Monoclinic NaPbCl3 from first principles

NaPbCl3 was built from AgPbBr3 (Pm) by replacing Br by Cl, then replacing Ag by Na.

Method
Structure relaxed by r2SCAN in our DFT code. Also run on that structure: the hybrid HSE06 (our DFT code). Relaxed separately: PBEsol (our DFT code) and the machine-learned potential SevenNet-0.

Computing times, on virtual CPUs of a shared AMD EPYC server
Method | k-points | One run
r2SCAN (our DFT code) | 5×6×4 | 72 s on 1 CPU
PBEsol (our DFT code) | 5×6×4 | 37 s on 1 CPU
mBJ (VASP) | 5×6×4 | not given
TASK (VASP) | 5×6×4 | not given
HSE06 (our DFT code) | 3×4×2 | 40 s on 1 CPU
HISS (our DFT code) | 3×4×2 | 47 s on 1 CPU
SevenNet-0 | n/a | under 1 s on 1 CPU
One run is the wall time to compute the 5-atom cell from scratch, at fixed geometry with those k-points, plus any analysis of its bands, orbitals and charges, which differs between methods.

Spin-orbit coupling is left out of the properties listed below, though the crystal holds Pb.

Structure
Monoclinic, Pm (No. 6), with a = 5.621 Å, b = 4.370 Å, c = 7.352 Å, β = 109.6°
Cl 1a (0.840, 0, 0.602), 1a (0.538, 0, 0.050), 1b (0.113, 1/2, 0.228)
Na 1a (0.012, 0, 0.989)
Pb 1b (0.672, 1/2, 0.333)

Na has 5 Cl at 2.68 to 2.85 Å; Pb has 6 Cl at 2.83 to 2.98 Å.

Properties
Band gap (eV): r2SCAN gives 3.95, HSE06 gives 4.44, PBEsol gives 3.38
Formation energy (eV/atom): r2SCAN gives −1.621, PBEsol gives −1.421, SevenNet-0 gives −1.478
Volume per atom (Å³): r2SCAN gives 34.03, PBEsol gives 33.47, SevenNet-0 gives 35.02
Mean static permittivity: r2SCAN gives 12.7, PBEsol gives 11.6
Bulk modulus (GPa): SevenNet-0 gives 16
Harmonic-mean electron mass (m_e): r2SCAN gives 0.744, PBEsol gives 0.696

In r2SCAN the gap is indirect; the valence edge is mainly Cl p and Pb s; the conduction edge is mainly Pb p. Local-orbital PBEsol in the program CP2K has no result, as it failed a test of convergence. TASK in the program GPAW has no result, as it didn't converge within the allowed steps.

Stability
At 0 K, r2SCAN finds no imaginary vibration at the zone centre, though PBEsol finds almost no stiffness against one strain.